Relaxed structures: HfCoSi

Films of HfCoSi with (110) faces were cut to different thicknesses. Each has the bulk's composition, and bare surfaces. Indices refer to the conventional cell of the ordered crystal (F-43m). The in-plane lattice was held at the bulk's, and all atoms relaxed.

The (110) surface of HfCoSi (F-43m), 4.1 Å film, spin-polarized, relaxed in PBE (Quantum ESPRESSO):
6
Lattice="5.7869 0 0 0 4.092 0 0 0 15.0443" pbc="T T F"
Hf 4.293 0 6.395
Si 1.611 0 6.805
Co 2.776 2.046 6.753
Si 4.504 2.046 8.239
Co 5.67 0 8.292
Hf 1.4 2.046 8.649

The (110) surface of HfCoSi (F-43m), 6.1 Å film, spin-polarized, relaxed in PBE (Quantum ESPRESSO):
9
Lattice="5.7869 0 0 0 4.092 0 0 0 17.0886" pbc="T T F"
Hf 4.421 0 6.501
Si 1.676 0 6.646
Co 2.803 2.046 6.604
Co 5.622 0 8.544
Hf 1.313 2.046 8.544
Si 4.2 2.046 8.544
Si 1.676 0 10.443
Co 2.803 2.046 10.484
Hf 4.421 0 10.588

The (110) surface of HfCoSi (F-43m), 8.2 Å film, spin-polarized, relaxed in PBE (Quantum ESPRESSO):
12
Lattice="5.7869 0 0 0 4.092 0 0 0 19.1329" pbc="T T F"
Hf 4.36 0 6.475
Co 2.777 2.046 6.614
Si 1.647 0 6.718
Co 5.726 0 8.416
Si 4.319 2.046 8.459
Hf 1.426 2.046 8.647
Hf 4.319 0 10.486
Si 1.425 0 10.674
Co 2.832 2.046 10.717
Si 4.54 2.046 12.414
Co 5.67 0 12.519
Hf 1.467 2.046 12.658

The (110) surface of HfCoSi (F-43m), 10.2 Å film, spin-polarized, relaxed in PBE (Quantum ESPRESSO):
15
Lattice="5.7869 0 0 0 4.092 0 0 0 21.1772" pbc="T T F"
Hf 4.342 0 6.492
Co 2.753 2.046 6.574
Si 1.624 0 6.698
Co 5.734 0 8.416
Si 4.285 2.046 8.535
Hf 1.41 2.046 8.635
Si 1.538 0 10.589
Hf 4.415 0 10.589
Co 2.94 2.046 10.589
Hf 1.41 2.046 12.542
Si 4.285 2.046 12.642
Co 5.734 0 12.761
Si 1.624 0 14.479
Co 2.753 2.046 14.603
Hf 4.342 0 14.685
